Relaxed structures: Mo4STe7

Biaxial strain was applied to Mo4STe7 in the (0001) plane. Positive strain is tensile. The atoms and the rest of the lattice relaxed, so that the only stress is the imposed one.

Mo4STe7 (P3m1), -2.4% biaxial strain in the (0001) plane, relaxed in rev-vdW-DF2 (VASP):
{"group": "P3m1", "cell": {"a": 3.404, "c": 28.035}, "sites": [["Mo", "1a", 0, 0, 0.1322], ["Mo", "1a", 0, 0, 0.6212], ["Mo", "1c", "2/3", "1/3", 0.3645], ["Mo", "1c", "2/3", "1/3", 0.8768], ["S", "1a", 0, 0, 0.3124], ["Te", "1a", 0, 0, 0.4319], ["Te", "1a", 0, 0, 0.8102], ["Te", "1a", 0, 0, 0.9434], ["Te", "1c", "2/3", "1/3", 0.0657], ["Te", "1c", "2/3", "1/3", 0.1989], ["Te", "1c", "2/3", "1/3", 0.5547], ["Te", "1c", "2/3", "1/3", 0.6879]]}

Mo4STe7 (P3m1), -1.2% biaxial strain in the (0001) plane, relaxed in rev-vdW-DF2 (VASP):
{"group": "P3m1", "cell": {"a": 3.446, "c": 27.862}, "sites": [["Mo", "1a", 0, 0, 0.1321], ["Mo", "1a", 0, 0, 0.6213], ["Mo", "1c", "2/3", "1/3", 0.3645], ["Mo", "1c", "2/3", "1/3", 0.8768], ["S", "1a", 0, 0, 0.3125], ["Te", "1a", 0, 0, 0.4318], ["Te", "1a", 0, 0, 0.8104], ["Te", "1a", 0, 0, 0.9433], ["Te", "1c", "2/3", "1/3", 0.0658], ["Te", "1c", "2/3", "1/3", 0.1986], ["Te", "1c", "2/3", "1/3", 0.555], ["Te", "1c", "2/3", "1/3", 0.6878]]}

Mo4STe7 (P3m1), +1.2% biaxial strain in the (0001) plane, relaxed in rev-vdW-DF2 (VASP):
{"group": "P3m1", "cell": {"a": 3.529, "c": 27.499}, "sites": [["Mo", "1a", 0, 0, 0.1324], ["Mo", "1a", 0, 0, 0.6212], ["Mo", "1c", "2/3", "1/3", 0.3641], ["Mo", "1c", "2/3", "1/3", 0.8769], ["S", "1a", 0, 0, 0.3126], ["Te", "1a", 0, 0, 0.4312], ["Te", "1a", 0, 0, 0.8109], ["Te", "1a", 0, 0, 0.9431], ["Te", "1c", "2/3", "1/3", 0.0664], ["Te", "1c", "2/3", "1/3", 0.1985], ["Te", "1c", "2/3", "1/3", 0.5552], ["Te", "1c", "2/3", "1/3", 0.6874]]}

Mo4STe7 (P3m1), +2.4% biaxial strain in the (0001) plane, other dimensions held, relaxed in rev-vdW-DF2 (VASP):
{"group": "P3m1", "cell": {"a": 3.571, "c": 27.659}, "sites": [["Mo", "1a", 0, 0, 0.1324], ["Mo", "1a", 0, 0, 0.6213], ["Mo", "1c", "2/3", "1/3", 0.3641], ["Mo", "1c", "2/3", "1/3", 0.8769], ["S", "1a", 0, 0, 0.3133], ["Te", "1a", 0, 0, 0.4303], ["Te", "1a", 0, 0, 0.8118], ["Te", "1a", 0, 0, 0.9422], ["Te", "1c", "2/3", "1/3", 0.0673], ["Te", "1c", "2/3", "1/3", 0.1977], ["Te", "1c", "2/3", "1/3", 0.5561], ["Te", "1c", "2/3", "1/3", 0.6866]]}
